Computed properties of CdHgSn2S4 (I-42m)

CdHgSn2S4 was modelled from CdHgZn2S4 (I-4; itself made from CdS by substitution) by rearranging the Zn and Hg atoms into a pattern of space group I-42m, then replacing Zn by Sn.

How was it computed?
VASP relaxed the cell in r2SCAN, with PBE PAW potentials (S, Cd, Sn_d, Hg), a 500 eV cutoff, Gaussian smearing of 0.1 eV. That geometry also served for the hybrid HSE06 (VASP). A copy was also relaxed with PBEsol (GPAW).

Computing times, on virtual CPUs of a shared Intel Xeon server
Method | k-points | One run
r2SCAN (VASP) | 9×9×9 | not given
r2SCAN (GPAW) | 9×9×9 | 30 min on 8 CPUs
PBEsol (GPAW) | 9×9×9 | 13 min on 8 CPUs
HSE06 (VASP) | 3×3×3 | not given
One run is the wall time to compute the 8-atom cell from scratch, at fixed geometry with those k-points, plus any analysis of its bands, orbitals and charges, which differs between methods. Semilocal runs correct the energies, forces and stresses of HSE06 (VASP) for a coarse k-mesh, and a single run's time leaves them out.

A machine-learned potential finds that this structure, once disturbed, distorts and gains at least 96 meV per atom. Spin-orbit coupling is left out of the properties listed below, though the crystal holds Hg. The formation energy's elemental references include the S8 molecule. The HSE06 k-mesh is coarse, which can put its gap about 0.1 eV off.

What does the calculation predict?
Band gap (eV): r2SCAN gives 0.41, HSE06 gives 0.87
Formation energy (eV/atom): r2SCAN gives −0.262, PBEsol gives −0.246
Volume per atom (Å³): r2SCAN gives 29.68, PBEsol gives 28.82

In r2SCAN the gap is indirect; the valence edge is mainly S p and Sn s.

What is known of its stability?
At 0 K, the machine-learned potential MACE-MPA-0 finds it unstable against strain.

Where are the atoms?
The crystal is tetragonal (I-42m). Its primitive cell in extended XYZ format, in Å:
8
Lattice="-3.0478 3.0478 6.3905 3.0478 -3.0478 6.3905 3.0479 3.0479 -6.3905" pbc="T T T"
S 4.664 1.41 -1.777
S -1.41 1.432 4.614
S 1.638 1.41 8.167
S 1.616 1.432 1.776
Sn -2.945 2.945 6.39
Sn 0.103 -0.103 6.39
Hg 3.151 -0.103 3.195
Cd 0.103 2.945 3.195

Cd has 4 S at 2.57 Å; Sn has 4 S at 2.79 Å; Hg has 4 S at 2.59 Å.